Relaxed structures: TiVMo2O6

Biaxial strain was applied to TiVMo2O6 in the (0001) plane. Positive strain is tensile. The atoms and the rest of the lattice relaxed, so that the only stress is the imposed one.

TiVMo2O6 (R3), spin-polarized, relaxed in r2SCAN+D3(BJ)-ATM (doubtful):
{"group": "R3", "cell": {"a": 5.007, "c": 14.737}, "sites": [["Mo", "3a", 0, 0, 0.1902], ["Mo", "3a", 0, 0, 0.6904], ["O", "9b", 0.0023, 0.3459, 0.2678], ["O", "9b", 0.0072, 0.6844, 0.0991], ["Ti", "3a", 0, 0, 0.0066], ["V", "3a", 0, 0, 0.5111]]}

TiVMo2O6 (R3), +1.2% biaxial strain in the (0001) plane, spin-polarized, relaxed in r2SCAN (doubtful):
{"group": "R3", "cell": {"a": 5.083, "c": 14.532}, "sites": [["Mo", "3a", 0, 0, 0.3089], ["Mo", "3a", 0, 0, 0.8088], ["O", "9b", 0.0139, 0.335, 0.0654], ["O", "9b", 0.0205, 0.6742, 0.5677], ["Ti", "3a", 0, 0, 0.9946], ["V", "3a", 0, 0, 0.4894]]}

TiVMo2O6 (R3), +1.2% biaxial strain in the (0001) plane, spin-polarized, relaxed in PBEsol (doubtful):
{"group": "R3", "cell": {"a": 4.848, "c": 15.155}, "sites": [["Mo", "3a", 0, 0, 0.1875], ["Mo", "3a", 0, 0, 0.688], ["O", "9b", 0.0008, 0.6644, 0.7674], ["O", "9b", 0.0023, 0.3277, 0.5997], ["Ti", "3a", 0, 0, 0.0102], ["V", "3a", 0, 0, 0.5121]]}

TiVMo2O6 (R3), +1.2% biaxial strain in the (0001) plane, spin-polarized, relaxed in r2SCAN+D3(BJ)-ATM (doubtful):
{"group": "R3", "cell": {"a": 5.068, "c": 14.523}, "sites": [["Mo", "3a", 0, 0, 0.3089], ["Mo", "3a", 0, 0, 0.8089], ["O", "9b", 0.0136, 0.3348, 0.0654], ["O", "9b", 0.0199, 0.6745, 0.5676], ["Ti", "3a", 0, 0, 0.9943], ["V", "3a", 0, 0, 0.4893]]}

TiVMo2O6 (R3), +2.4% biaxial strain in the (0001) plane, spin-polarized, relaxed in r2SCAN (doubtful: the cells may be in different spin or electronic states, so their differences needn't come from the stated change):
{"group": "R3", "cell": {"a": 5.143, "c": 14.144}, "sites": [["Mo", "3a", 0, 0, 0.308], ["Mo", "3a", 0, 0, 0.8094], ["O", "9b", 0.0155, 0.3384, 0.0665], ["O", "9b", 0.0198, 0.6805, 0.5671], ["Ti", "3a", 0, 0, 0.9928], ["V", "3a", 0, 0, 0.4897]]}

TiVMo2O6 (R3), +2.4% biaxial strain in the (0001) plane, spin-polarized, relaxed in PBEsol (doubtful):
{"group": "R3", "cell": {"a": 4.905, "c": 14.959}, "sites": [["Mo", "3a", 0, 0, 0.1878], ["Mo", "3a", 0, 0, 0.6885], ["O", "9b", 0.0013, 0.6645, 0.7674], ["O", "9b", 0.0022, 0.3277, 0.5998], ["Ti", "3a", 0, 0, 0.0095], ["V", "3a", 0, 0, 0.5116]]}

TiVMo2O6 (R3), +2.4% biaxial strain in the (0001) plane, spin-polarized, relaxed in r2SCAN+D3(BJ)-ATM (doubtful: the cells may be in different spin or electronic states, so their differences needn't come from the stated change):
{"group": "R3", "cell": {"a": 5.128, "c": 14.135}, "sites": [["Mo", "3a", 0, 0, 0.1905], ["Mo", "3a", 0, 0, 0.6919], ["O", "9b", 0.0046, 0.3485, 0.2668], ["O", "9b", 0.0053, 0.6526, 0.7662], ["Ti", "3a", 0, 0, 0.0073], ["V", "3a", 0, 0, 0.5104]]}

TiVMo2O6 (R3), +3.6% biaxial strain in the (0001) plane, spin-polarized, relaxed in r2SCAN (doubtful: two programs disagree under PBEsol):
{"group": "R3", "cell": {"a": 5.203, "c": 13.922}, "sites": [["Mo", "3a", 0, 0, 0.3073], ["Mo", "3a", 0, 0, 0.8087], ["O", "9b", 0.017, 0.339, 0.0665], ["O", "9b", 0.0204, 0.68, 0.5671], ["Ti", "3a", 0, 0, 0.9936], ["V", "3a", 0, 0, 0.4904]]}

TiVMo2O6 (R3), +3.6% biaxial strain in the (0001) plane, spin-polarized, relaxed in PBEsol (doubtful):
{"group": "R3", "cell": {"a": 4.963, "c": 14.752}, "sites": [["Mo", "3a", 0, 0, 0.311], ["Mo", "3a", 0, 0, 0.8118], ["O", "9b", 0.0039, 0.6688, 0.5659], ["O", "9b", 0.0079, 0.3389, 0.0667], ["Ti", "3a", 0, 0, 0.9913], ["V", "3a", 0, 0, 0.4889]]}

TiVMo2O6 (R3), +3.6% biaxial strain in the (0001) plane, spin-polarized, relaxed in r2SCAN+D3(BJ)-ATM (doubtful: the cells may be in different spin or electronic states, so their differences needn't come from the stated change):
{"group": "R3", "cell": {"a": 5.188, "c": 13.91}, "sites": [["Mo", "3a", 0, 0, 0.1912], ["Mo", "3a", 0, 0, 0.6926], ["O", "9b", 0.0052, 0.3499, 0.2668], ["O", "9b", 0.0063, 0.6531, 0.7662], ["Ti", "3a", 0, 0, 0.0065], ["V", "3a", 0, 0, 0.5097]]}

TiVMo2O6 (R3), +3.6% biaxial strain in the (0001) plane, other dimensions held, spin-polarized, relaxed in r2SCAN (doubtful: the cells may be in different spin or electronic states, so their differences needn't come from the stated change):
{"group": "R3", "cell": {"a": 5.203, "c": 14.742}, "sites": [["Mo", "3a", 0, 0, 0.3091], ["Mo", "3a", 0, 0, 0.8106], ["O", "9b", 0.0184, 0.3432, 0.0662], ["O", "9b", 0.023, 0.6776, 0.5668], ["Ti", "3a", 0, 0, 0.9925], ["V", "3a", 0, 0, 0.4895]]}

TiVMo2O6 (R3), +3.6% biaxial strain in the (0001) plane, other dimensions held, spin-polarized, relaxed in PBEsol (doubtful):
{"group": "R3", "cell": {"a": 4.963, "c": 15.344}, "sites": [["Mo", "3a", 0, 0, 0.3113], ["Mo", "3a", 0, 0, 0.8122], ["O", "9b", 0.0083, 0.6668, 0.5662], ["O", "9b", 0.0107, 0.3432, 0.0665], ["Ti", "3a", 0, 0, 0.9911], ["V", "3a", 0, 0, 0.488]]}

TiVMo2O6 (R3), +3.6% biaxial strain in the (0001) plane, other dimensions held, spin-polarized, relaxed in r2SCAN+D3(BJ)-ATM (doubtful: the cells may be in different spin or electronic states, so their differences needn't come from the stated change):
{"group": "R3", "cell": {"a": 5.188, "c": 14.733}, "sites": [["Mo", "3a", 0, 0, 0.1893], ["Mo", "3a", 0, 0, 0.6908], ["O", "9b", 0.0083, 0.3241, 0.6004], ["O", "9b", 0.0111, 0.6893, 0.0998], ["Ti", "3a", 0, 0, 0.0076], ["V", "3a", 0, 0, 0.5106]]}
